Relaxed structures: Cu2CdSnSTe3

In Cu2CdSnSTe3, one Te atom in 12 (site 2 of 2) was replaced by P, Cl or I. All runs used one cell of 32 atoms, in which the atoms and the lattice relaxed.

P substituting for Te (site 2 of 2) in Cu2CdSnSTe3 (Cm), 1 in 12, relaxed in r2SCAN:
32
Lattice="0.0062 8.5588 -0.0141 -8.4397 -4.2953 5.9783 8.5773 4.2759 5.9493" pbc="T T T"
Cu 0.007 1.918 0.045
Cu 0.005 6.648 0.025
Te 0.14 4.295 1.175
S 0.04 8.557 1.268
Cd -2.225 4.279 2.709
Sn -1.945 -0.006 2.79
Cd 2.078 8.299 2.931
Sn 2.305 4.471 2.973
Te -2.067 2.142 4.55
Te 2.2 2.131 4.496
Te 6.461 10.702 4.53
Te -6.309 -2.141 4.565
Te -6.31 2.134 4.555
Te -2.03 6.412 4.554
P 2.203 6.384 4.568
Te 6.433 6.44 4.557
Cu 0.306 6.15 5.747
Cu 4.098 6.621 5.749
Cu 0.1 2.338 5.949
Cu 4.307 10.453 5.937
Cu -4.177 -1.9 6.02
Cu -4.182 1.923 6.003
Te 4.424 4.283 7.02
Te 0.174 8.512 7.032
Te -4.107 4.285 7.137
S 0.085 4.29 7.122
S 4.285 8.503 7.122
S -4.241 0.022 7.261
Cd -2.125 0.001 8.703
Sn -1.83 4.269 8.738
Cd 2.132 4.269 8.673
Sn 2.377 8.547 8.727

P substituting for Te (site 2 of 2) in Cu2CdSnSTe3 (Cm), 1 in 12, relaxed in PBEsol:
32
Lattice="0.0064 8.4667 -0.014 -8.3685 -4.2494 5.9289 8.5028 4.2301 5.8971" pbc="T T T"
Cu 0.002 1.893 0.049
Cu -0.001 6.575 0.024
Te 0.128 4.247 1.149
S 0.068 8.461 1.241
Cd -2.208 4.234 2.686
Sn -1.922 -0.008 2.764
Cd 2.067 8.206 2.893
Sn 2.288 4.433 2.951
Te -6.262 -2.102 4.548
Te -6.263 2.094 4.535
Te -2.056 2.133 4.529
Te 2.175 2.092 4.465
Te -2.023 6.327 4.538
Te 6.372 6.354 4.542
Te 6.397 10.601 4.508
P 2.177 6.336 4.556
Cu 0.279 6.09 5.706
Cu 4.073 6.556 5.711
Cu 0.094 2.313 5.896
Cu 4.263 10.337 5.886
Cu -4.148 -1.877 5.973
Cu -4.152 1.901 5.953
Te 4.376 4.241 6.93
Te 0.157 8.418 6.948
S 0.111 4.246 7.036
S 4.267 8.41 7.041
Te -4.08 4.239 7.059
S -4.189 0.022 7.186
Cd -2.102 0.002 8.629
Cd 2.12 4.222 8.594
Sn -1.799 4.219 8.664
Sn 2.359 8.455 8.652

P substituting for Te (site 2 of 2) in Cu2CdSnSTe3 (Cm), 1 in 12, relaxed in HSE06:
32
Lattice="0.003 8.5949 -0.0139 -8.4624 -4.3101 5.9767 8.6103 4.2908 5.9618" pbc="T T T"
Cu 0.011 1.918 0.045
Cu 0.003 6.678 0.021
Te 0.149 4.311 1.177
S 0.026 8.589 1.316
Cd -2.214 4.297 2.718
Sn -1.96 -0.006 2.792
Cd 2.107 8.347 2.938
Sn 2.293 4.486 2.965
Te -6.325 -2.161 4.529
Te -2.065 2.137 4.525
Te -6.325 2.159 4.525
Te 2.213 2.159 4.489
P 2.213 6.394 4.549
Te -2.038 6.454 4.531
Te 6.463 6.481 4.539
Te 6.484 10.737 4.512
Cu 0.302 6.174 5.756
Cu 4.12 6.658 5.755
Cu 4.32 10.486 5.946
Cu -4.195 -1.901 6.017
Cu -4.19 1.92 5.998
Cu 0.108 2.35 5.96
Te 4.462 4.302 7.037
Te -4.099 4.301 7.14
Te 0.184 8.546 7.051
S 0.069 4.308 7.183
S 4.297 8.537 7.186
S -4.265 0.022 7.306
Cd -2.124 0.006 8.714
Sn -1.85 4.291 8.749
Cd 2.157 4.29 8.68
Sn 2.375 8.58 8.733

Cl substituting for Te (site 2 of 2) in Cu2CdSnSTe3 (Cm), 1 in 12, relaxed in r2SCAN:
32
Lattice="-0.0315 8.5371 0.1238 -8.4133 -4.1508 6.0719 8.493 4.3223 6.0967" pbc="T T T"
Cu -0.051 6.523 0.125
Te 0.115 4.11 1.133
S -0.012 8.408 1.457
Cd -2.121 4.326 2.77
Sn 2.426 4.744 2.758
Sn -1.956 0.03 2.868
Cd 2.038 8.654 3.091
Te 2.141 2.42 4.546
Te -2.065 2.197 4.629
Te -6.312 -2.13 4.654
Te -6.336 2.183 4.713
Te -1.986 6.385 4.702
Te 6.264 6.383 4.714
Te 6.328 10.692 4.735
Cl 2.099 6.886 5.127
Cu -4.163 1.867 6.086
Cu 0.069 2.555 6.064
Cu 8.438 6.056 6.099
Cu -4.148 6.474 6.122
Cu 4.165 10.553 6.144
Cu 0.012 6.422 6.33
Cu 4.227 6.761 6.252
S -4.149 -0.125 7.181
Te 0.071 0.231 7.289
Te 4.314 4.35 7.252
Te -4.159 4.19 7.383
S 0.016 4.42 7.394
S 4.223 8.687 7.456
Cd -2.265 0.141 8.856
Sn -1.903 4.389 9.03
Cd 2.059 4.366 8.972
Sn 2.292 8.652 9.037

Cl substituting for Te (site 2 of 2) in Cu2CdSnSTe3 (Cm), 1 in 12, relaxed in PBEsol:
32
Lattice="-0.0466 8.442 0.1259 -8.3272 -4.0872 6.0239 8.3935 4.2612 6.0345" pbc="T T T"
Cu -0.067 6.449 0.143
Te 0.125 4.06 1.127
S -0.013 8.311 1.433
Cd -2.107 4.284 2.736
Sn 2.435 4.756 2.737
Sn -1.939 0.039 2.849
Cd 2.002 8.589 3.045
Te 2.11 2.414 4.505
Te -6.265 -2.081 4.642
Te -2.059 2.2 4.614
Te -6.291 2.153 4.707
Te -1.998 6.296 4.679
Te 6.167 6.285 4.697
Te 6.237 10.576 4.717
Cl 2.038 6.803 5.069
Cu 0.06 2.537 6.011
Cu 8.323 5.972 6.047
Cu -4.135 1.842 6.052
Cu -4.132 6.392 6.075
Cu 4.093 10.422 6.092
Cu 4.116 6.669 6.172
Cu 0.008 6.354 6.25
S -4.09 -0.135 7.115
Te 0.052 0.235 7.199
Te 4.24 4.286 7.159
Te -4.141 4.133 7.308
S 0.027 4.38 7.303
S 4.173 8.571 7.359
Cd -2.235 0.149 8.785
Cd 2.023 4.317 8.891
Sn -1.883 4.345 8.956
Sn 2.251 8.552 8.96

Cl substituting for Te (site 2 of 2) in Cu2CdSnSTe3 (Cm), 1 in 12, relaxed in HSE06:
32
Lattice="-0.0155 8.6581 0.0562 -8.4861 -4.2731 6.0244 8.6077 4.3525 6.0398" pbc="T T T"
Cu -0.028 6.684 0.054
Te 0.117 4.267 1.107
S -0.028 8.598 1.396
Cd -2.167 4.339 2.744
Sn -1.983 0.032 2.839
Sn 2.39 4.462 2.8
Cd 2.074 8.761 2.914
Te -6.356 -2.174 4.58
Te -6.367 2.207 4.607
Te -2.072 2.184 4.56
Te 2.188 2.269 4.602
Te -2.012 6.497 4.57
Te 6.394 6.504 4.601
Te 6.441 10.827 4.62
Cl 2.193 6.776 4.734
Cu -4.158 -2.035 5.977
Cu -4.198 1.895 6.02
Cu 0.052 2.498 6.042
Cu 8.568 6.201 6.044
Cu 4.296 6.797 6.121
Cu 4.296 10.622 6.083
Cu 0.016 6.412 6.198
S -4.172 -0.079 7.206
Te 0.171 0.113 7.198
Te 4.423 4.367 7.174
Te -4.134 4.269 7.258
S 0.022 4.412 7.352
S 4.278 8.715 7.384
Cd -2.165 0.06 8.787
Sn -1.91 4.403 8.92
Cd 2.13 4.379 8.862
Sn 2.354 8.708 8.928

I substituting for Te (site 2 of 2) in Cu2CdSnSTe3 (Cm), 1 in 12, relaxed in r2SCAN:
32
Lattice="-0.0291 8.6028 0.0648 -8.53 -4.2271 6.0852 8.6237 4.3171 6.0696" pbc="T T T"
Te 0.078 4.224 1.107
S -0.054 8.54 1.321
Sn 2.44 4.421 2.723
Cd -2.17 4.321 2.787
Cd 2.037 8.872 2.788
Sn -1.957 0.022 2.875
Te -2.087 2.188 4.63
Te 2.173 2.286 4.643
Te -6.397 -2.145 4.651
Te -6.417 2.184 4.692
Te -2.061 6.436 4.659
Te 6.414 6.43 4.666
Te 6.425 10.76 4.687
I 2.141 6.688 4.846
Cu -4.193 -2.041 5.995
Cu -4.23 1.885 6.04
Cu 0.033 2.493 6.083
Cu 4.275 10.575 6.111
Cu 8.582 10.939 6.112
Cu -0.105 6.384 6.342
Cu 4.442 6.745 6.294
S -4.143 -0.094 7.166
Te 0.104 0.151 7.304
Te -4.177 4.237 7.285
Te 4.412 4.325 7.269
S -0.007 4.376 7.401
S 4.307 8.7 7.426
Cd -2.247 0.067 8.876
Cd 2.09 4.351 8.929
Sn -1.953 4.376 9.004
Sn 2.35 8.652 8.996
Cu 0.059 1.935 12.133

I substituting for Te (site 2 of 2) in Cu2CdSnSTe3 (Cm), 1 in 12, relaxed in PBEsol:
32
Lattice="-0.0291 8.5154 0.0554 -8.4576 -4.1902 6.0292 8.552 4.2669 6.0072" pbc="T T T"
Te 0.072 4.188 1.076
S -0.034 8.455 1.278
Sn 2.42 4.353 2.707
Cd 2.025 8.775 2.74
Sn -1.936 0.026 2.849
Cd -2.152 4.278 2.756
Te -6.352 -2.106 4.629
Te -2.08 2.185 4.609
Te 2.149 2.229 4.624
Te -2.056 6.358 4.63
Te 6.357 6.351 4.635
Te -6.371 2.144 4.667
Te 6.363 10.667 4.656
I 2.124 6.606 4.782
Cu -4.17 -2.016 5.95
Cu -4.205 1.869 5.99
Cu 0.024 2.457 6.029
Cu 8.502 10.83 6.041
Cu 4.238 10.453 6.054
Cu -0.082 6.303 6.243
Cu 4.367 6.659 6.2
S -4.091 -0.086 7.096
Te 0.099 0.135 7.209
Te -4.144 4.193 7.188
Te 4.365 4.268 7.172
S 0.027 4.325 7.299
S 4.295 8.591 7.323
Cd -2.212 0.062 8.792
Cd 2.079 4.3 8.835
Sn -1.919 4.328 8.91
Sn 2.34 8.555 8.902
Cu 0.055 1.904 12.019
